Relaxed structures: NiSi

Films of NiSi with (001) faces were cut to different thicknesses. Each has the bulk's composition, and bare surfaces. The in-plane lattice was held at the bulk's, and all atoms relaxed.

The (001) surface of NiSi (Pnma), 5.5 Å film, relaxed in r2SCAN (VASP):
8
Lattice="5.0886 0 0 0 3.3614 0 0 0 17.5361" pbc="T T F"
Si 4.173 2.521 6.805
Ni 2.711 0.84 7.161
Ni 0.087 0.84 7.802
Si 1.608 2.521 8.175
Si 3.481 0.84 9.361
Ni 5.001 2.521 9.735
Ni 2.377 2.521 10.375
Si 0.915 0.84 10.731

The (001) surface of NiSi (Pnma), 8.3 Å film, relaxed in r2SCAN (VASP):
12
Lattice="5.0886 0 0 0 3.3614 0 0 0 20.2892" pbc="T T F"
Si 4.12 2.521 6.715
Ni 2.65 0.84 7.112
Ni 0.056 0.84 7.737
Si 1.613 2.521 8.231
Si 3.467 0.84 9.259
Ni 5.044 2.521 9.806
Ni 2.5 2.521 10.483
Si 0.923 0.84 11.03
Si 4.157 2.521 12.058
Ni 2.6 0.84 12.552
Ni 0.105 0.84 13.177
Si 1.576 2.521 13.574

The (001) surface of NiSi (Pnma), 11.0 Å film, relaxed in r2SCAN (VASP):
16
Lattice="5.0886 0 0 0 3.3614 0 0 0 23.0424" pbc="T T F"
Si 4.13 2.521 6.669
Ni 2.656 0.84 7.092
Ni 0.061 0.84 7.726
Si 1.625 2.521 8.213
Si 3.473 0.84 9.238
Ni 5.057 2.521 9.798
Ni 2.503 2.521 10.464
Si 0.911 0.84 11.052
Si 4.177 2.521 11.99
Ni 2.586 0.84 12.579
Ni 0.032 0.84 13.244
Si 1.616 2.521 13.805
Si 3.464 0.84 14.83
Ni 5.027 2.521 15.316
Ni 2.433 2.521 15.95
Si 0.958 0.84 16.373
